Relaxed structures: Zr2Si

The amount of Na in Zr2Si was varied, by putting it in place of one Si atom in cells of 48, 24 and 12 atoms. In each cell the atoms and the lattice relaxed.

Zr2Si (I4/mcm), relaxed in LAK (VASP):
{"group": "I4/mcm", "cell": {"a": 6.704, "c": 5.349}, "sites": [["Si", "4a", 0, 0, 0.25], ["Zr", "8h", 0.1582, 0.3418, 0.5]]}

Na substituting for Si in Zr2Si (I4/mcm), 6.25% Na, relaxed in r2SCAN (our DFT code):
{"group": "I422", "cell": {"a": 13.273, "c": 10.681}, "sites": [["Na", "2b", 0, 0, 0.5], ["Si", "2a", 0, 0, 0], ["Si", "4c", 0, 0.5, 0], ["Si", "4d", 0, 0.5, 0.25], ["Si", "4e", 0, 0, 0.2428], ["Si", "8g", 0.2496, 0.2496, 0.5], ["Si", "8j", 0.2493, 0.2507, 0.25], ["Zr", "16k", 0.0781, 0.3282, 0.3747], ["Zr", "16k", 0.0789, 0.1722, 0.1248], ["Zr", "16k", 0.0796, 0.3294, 0.8749], ["Zr", "16k", 0.0809, 0.175, 0.633]]}

Na substituting for Si in Zr2Si (I4/mcm), 6.25% Na, relaxed in PBEsol (our DFT code):
{"group": "I422", "cell": {"a": 13.12, "c": 10.616}, "sites": [["Na", "2a", 0, 0, 0], ["Si", "2b", 0, 0, 0.5], ["Si", "4c", 0, 0.5, 0], ["Si", "4d", 0, 0.5, 0.25], ["Si", "4e", 0, 0, 0.2573], ["Si", "8g", 0.2494, 0.2494, 0], ["Si", "8j", 0.2492, 0.2508, 0.75], ["Zr", "16k", 0.0782, 0.3282, 0.8749], ["Zr", "16k", 0.0791, 0.1722, 0.6245], ["Zr", "16k", 0.0798, 0.3293, 0.3748], ["Zr", "16k", 0.0807, 0.1749, 0.1328]]}

Na substituting for Si in Zr2Si (I4/mcm), 6.25% Na, relaxed in HSE06 (our DFT code):
{"group": "I422", "cell": {"a": 13.258, "c": 10.635}, "sites": [["Na", "2b", 0, 0, 0.5], ["Si", "2a", 0, 0, 0], ["Si", "4c", 0, 0.5, 0], ["Si", "4d", 0, 0.5, 0.25], ["Si", "4e", 0, 0, 0.2428], ["Si", "8g", 0.2496, 0.2496, 0.5], ["Si", "8j", 0.2494, 0.2506, 0.25], ["Zr", "16k", 0.0778, 0.3279, 0.3744], ["Zr", "16k", 0.0785, 0.1723, 0.1255], ["Zr", "16k", 0.0793, 0.3292, 0.8747], ["Zr", "16k", 0.0808, 0.1752, 0.6338]]}

Na substituting for Si in Zr2Si (I4/mcm), 6.25% Na, relaxed in HISS (our DFT code):
{"group": "I422", "cell": {"a": 13.265, "c": 10.609}, "sites": [["Na", "2a", 0, 0, 0], ["Si", "2b", 0, 0, 0.5], ["Si", "4c", 0, 0.5, 0], ["Si", "4d", 0, 0.5, 0.25], ["Si", "4e", 0, 0, 0.257], ["Si", "8g", 0.2498, 0.2498, 0], ["Si", "8j", 0.2495, 0.2505, 0.75], ["Zr", "16k", 0.0778, 0.3279, 0.8744], ["Zr", "16k", 0.0783, 0.1722, 0.6256], ["Zr", "16k", 0.0792, 0.3292, 0.3748], ["Zr", "16k", 0.0809, 0.1753, 0.1336]]}

Na substituting for Si in Zr2Si (I4/mcm), 12.5% Na, relaxed in r2SCAN (our DFT code):
{"group": "I422", "cell": {"a": 9.394, "c": 10.773}, "sites": [["Na", "2a", 0, 0, 0], ["Si", "2b", 0, 0, 0.5], ["Si", "4c", 0, 0.5, 0], ["Si", "4d", 0, 0.5, 0.25], ["Si", "4e", 0, 0, 0.2563], ["Zr", "16k", 0.0938, 0.2561, 0.8672], ["Zr", "16k", 0.0939, 0.2513, 0.3755]]}

Na substituting for Si in Zr2Si (I4/mcm), 12.5% Na, relaxed in PBEsol (our DFT code):
{"group": "I422", "cell": {"a": 9.288, "c": 10.699}, "sites": [["Na", "2a", 0, 0, 0], ["Si", "2b", 0, 0, 0.5], ["Si", "4c", 0, 0.5, 0], ["Si", "4d", 0, 0.5, 0.25], ["Si", "4e", 0, 0, 0.2563], ["Zr", "16k", 0.0939, 0.2514, 0.3757], ["Zr", "16k", 0.0939, 0.2559, 0.8673]]}

Na substituting for Si in Zr2Si (I4/mcm), 12.5% Na, relaxed in HSE06 (our DFT code):
{"group": "I422", "cell": {"a": 9.383, "c": 10.733}, "sites": [["Na", "2a", 0, 0, 0], ["Si", "2b", 0, 0, 0.5], ["Si", "4c", 0, 0.5, 0], ["Si", "4d", 0, 0.5, 0.25], ["Si", "4e", 0, 0, 0.2566], ["Zr", "16k", 0.094, 0.2561, 0.8665], ["Zr", "16k", 0.0943, 0.2512, 0.3746]]}

Na substituting for Si in Zr2Si (I4/mcm), 12.5% Na, relaxed in HISS (our DFT code):
{"group": "I422", "cell": {"a": 9.388, "c": 10.71}, "sites": [["Na", "2a", 0, 0, 0], ["Si", "2b", 0, 0, 0.5], ["Si", "4c", 0, 0.5, 0], ["Si", "4d", 0, 0.5, 0.25], ["Si", "4e", 0, 0, 0.2566], ["Zr", "16k", 0.0939, 0.2562, 0.8666], ["Zr", "16k", 0.0941, 0.2511, 0.3745]]}

Na substituting for Si in Zr2Si (I4/mcm), 25% Na, relaxed in r2SCAN (our DFT code):
{"group": "P422", "cell": {"a": 6.666, "c": 5.482}, "sites": [["Na", "1a", 0, 0, 0], ["Si", "1b", 0, 0, 0.5], ["Si", "1c", 0.5, 0.5, 0], ["Si", "1d", 0.5, 0.5, 0.5], ["Zr", "8p", 0.1622, 0.3534, 0.2645]]}

Na substituting for Si in Zr2Si (I4/mcm), 25% Na, relaxed in PBEsol (our DFT code):
{"group": "P422", "cell": {"a": 6.591, "c": 5.439}, "sites": [["Na", "1a", 0, 0, 0], ["Si", "1b", 0, 0, 0.5], ["Si", "1c", 0.5, 0.5, 0], ["Si", "1d", 0.5, 0.5, 0.5], ["Zr", "8p", 0.1621, 0.3536, 0.2641]]}

Na substituting for Si in Zr2Si (I4/mcm), 25% Na, relaxed in LAK (VASP):
{"group": "P422", "cell": {"a": 6.739, "c": 5.531}, "sites": [["Na", "1a", 0, 0, 0], ["Si", "1b", 0, 0, 0.5], ["Si", "1c", 0.5, 0.5, 0], ["Si", "1d", 0.5, 0.5, 0.5], ["Zr", "8p", 0.163, 0.352, 0.264]]}

Na substituting for Si in Zr2Si (I4/mcm), 25% Na, relaxed in HSE06 (our DFT code):
{"group": "P422", "cell": {"a": 6.653, "c": 5.473}, "sites": [["Na", "1a", 0, 0, 0], ["Si", "1b", 0, 0, 0.5], ["Si", "1c", 0.5, 0.5, 0], ["Si", "1d", 0.5, 0.5, 0.5], ["Zr", "8p", 0.1621, 0.3532, 0.2659]]}

Na substituting for Si in Zr2Si (I4/mcm), 25% Na, relaxed in HISS (our DFT code):
{"group": "P422", "cell": {"a": 6.655, "c": 5.463}, "sites": [["Na", "1a", 0, 0, 0], ["Si", "1b", 0, 0, 0.5], ["Si", "1c", 0.5, 0.5, 0], ["Si", "1d", 0.5, 0.5, 0.5], ["Zr", "8p", 0.1622, 0.3528, 0.2658]]}
